Relaxed structures: NbMoCo8Al2

In NbMoCo8Al2, every Nb atom was replaced by Ti, Ta or W. Each began in the structure of NbMoCo8Al2, and the atoms and the lattice relaxed within its symmetry.

NbMoCo8Al2 (P3m1), spin-polarized, relaxed in HSE06 (doubtful):
{"group": "P3m1", "cell": {"a": 4.8, "c": 7.837}, "sites": [["Al", "1b", "1/3", "2/3", 0.5689], ["Al", "1c", "2/3", "1/3", 0.4238], ["Co", "1a", 0, 0, 0.5019], ["Co", "1a", 0, 0, 0.999], ["Co", "3d", 0.1709, 0.3419, 0.2528], ["Co", "3d", 0.3433, 0.1716, 0.7482], ["Mo", "1c", "2/3", "1/3", 0.0498], ["Nb", "1b", "1/3", "2/3", 0.9536]]}

TiMoCo8Al2 (P3m1), spin-polarized, relaxed in r2SCAN (doubtful):
{"group": "P3m1", "cell": {"a": 4.72, "c": 7.59}, "sites": [["Al", "1b", "1/3", "2/3", 0.5606], ["Al", "1c", "2/3", "1/3", 0.4356], ["Co", "1a", 0, 0, 0.0007], ["Co", "1a", 0, 0, 0.5], ["Co", "3d", 0.1714, 0.3428, 0.2525], ["Co", "3d", 0.3427, 0.1713, 0.7477], ["Mo", "1c", "2/3", "1/3", 0.0652], ["Ti", "1b", "1/3", "2/3", 0.9375]]}

TaMoCo8Al2 (P3m1), spin-polarized, relaxed in r2SCAN (doubtful):
{"group": "P3m1", "cell": {"a": 4.724, "c": 7.63}, "sites": [["Al", "1b", "1/3", "2/3", 0.5613], ["Al", "1c", "2/3", "1/3", 0.4341], ["Co", "1a", 0, 0, 0.001], ["Co", "1a", 0, 0, 0.5003], ["Co", "3d", 0.1713, 0.3426, 0.2539], ["Co", "3d", 0.3431, 0.1716, 0.746], ["Mo", "1c", "2/3", "1/3", 0.0652], ["Ta", "1b", "1/3", "2/3", 0.9383]]}

TaMoCo8Al2 (P3m1), spin-polarized, relaxed in HSE06 (doubtful):
{"group": "P3m1", "cell": {"a": 4.8, "c": 7.829}, "sites": [["Al", "1b", "1/3", "2/3", 0.5685], ["Al", "1c", "2/3", "1/3", 0.4239], ["Co", "1a", 0, 0, 0.5019], ["Co", "1a", 0, 0, 0.9984], ["Co", "3d", 0.1711, 0.3422, 0.2525], ["Co", "3d", 0.3435, 0.1717, 0.7485], ["Mo", "1c", "2/3", "1/3", 0.0505], ["Ta", "1b", "1/3", "2/3", 0.9539]]}

WMoCo8Al2 (P3m1), spin-polarized, relaxed in r2SCAN (doubtful):
{"group": "P3m1", "cell": {"a": 4.7, "c": 7.611}, "sites": [["Al", "1b", "1/3", "2/3", 0.5682], ["Al", "1c", "2/3", "1/3", 0.4322], ["Co", "1a", 0, 0, 0.4997], ["Co", "1a", 0, 0, 0.9994], ["Co", "3d", 0.1714, 0.3428, 0.2525], ["Co", "3d", 0.3426, 0.1713, 0.7473], ["Mo", "1c", "2/3", "1/3", 0.06], ["W", "1b", "1/3", "2/3", 0.941]]}

WMoCo8Al2 (P3m1), spin-polarized, relaxed in HSE06 (doubtful):
{"group": "P3m1", "cell": {"a": 4.763, "c": 7.818}, "sites": [["Al", "1b", "1/3", "2/3", 0.5748], ["Al", "1c", "2/3", "1/3", 0.4241], ["Co", "1a", 0, 0, 0.5003], ["Co", "1a", 0, 0, 0.9992], ["Co", "3d", 0.1709, 0.3418, 0.2507], ["Co", "3d", 0.342, 0.171, 0.7494], ["Mo", "1c", "2/3", "1/3", 0.0457], ["W", "1b", "1/3", "2/3", 0.9556]]}
